Relaxed structures: GeSiO4

One point defect at a time was put into GeSiO4: O vacancy (next to 1 Ge and 2 Si); Ge vacancy; Si-on-Ge antisite. The perfect cell has 36 atoms. Its lattice was held, and the atoms relaxed.

A neutral Ge vacancy in GeSiO4 (P21/c), 36-atom cell, spin-polarized, relaxed in PBE:
{"group": "P-1", "cell": {"a": 6.768, "b": 6.768, "c": 7.106, "alpha": 85.95, "beta": 85.95, "gamma": 79.84}, "sites": [["Ge", "1d", 0.5, 0, 0], ["Ge", "2i", 0.1633, 0.6759, 0.6676], ["Ge", "2i", 0.3333, 0.3344, 0.3358], ["O", "2i", 0.064, 0.2732, 0.8837], ["O", "2i", 0.0813, 0.3779, 0.2176], ["O", "2i", 0.0913, 0.7837, 0.4193], ["O", "2i", 0.1248, 0.9316, 0.7562], ["O", "2i", 0.2053, 0.4082, 0.5667], ["O", "2i", 0.2433, 0.5536, 0.9101], ["O", "2i", 0.2624, 0.9492, 0.1171], ["O", "2i", 0.2758, 0.0838, 0.4388], ["O", "2i", 0.3944, 0.586, 0.2253], ["O", "2i", 0.4127, 0.7166, 0.5491], ["O", "2i", 0.4131, 0.1176, 0.756], ["O", "2i", 0.4593, 0.265, 0.0993], ["Si", "1c", 0, 0.5, 0], ["Si", "1e", 0.5, 0.5, 0], ["Si", "2i", 0.1596, 0.1666, 0.6748], ["Si", "2i", 0.3355, 0.8381, 0.3303]]}

A neutral Si-on-Ge antisite in GeSiO4 (P21/c), 36-atom cell, relaxed in PBE:
36
Lattice="-2.1082 4.37 4.719 -5.1687 -4.37 0.0246 3.0605 -4.37 4.6944" pbc="T T T"
Si -2.584 -2.185 0.012
Si 0 0 0
O -3.734 -3.518 0.748
O -2.577 -1.325 1.585
O 0.061 -0.767 1.617
Si -3.659 -4.368 2.343
Ge -1.053 -2.178 2.346
Si -3.638 0 2.372
Ge -1.054 2.185 2.36
O -2.216 -3.57 3.011
O -2.192 0.779 3.022
O 0.457 -3.067 3.127
O -4.739 -3.059 3.164
O -3.614 -5.252 3.93
O -3.615 -0.883 3.946
O -0.951 -1.398 4.046
O -0.945 -5.739 4.052
O -6.168 -1.353 4.1
Ge -2.117 -4.358 4.711
Si -4.715 -2.167 4.738
Si 0.499 -2.203 4.7
Ge -2.1 -0.012 4.727
O 1.951 -3.017 5.338
O -3.266 -2.972 5.392
O -3.271 1.37 5.386
O -0.602 -3.487 5.492
O -0.602 0.882 5.508
O -4.674 -1.303 6.311
O 0.523 -1.311 6.274
O -2.025 -5.149 6.416
O -2 -0.8 6.428
Ge -3.164 -2.192 7.092
Si -0.557 -0.002 7.095
O -4.277 -3.603 7.821
O -1.639 -3.045 7.853
O -0.483 -0.852 8.69
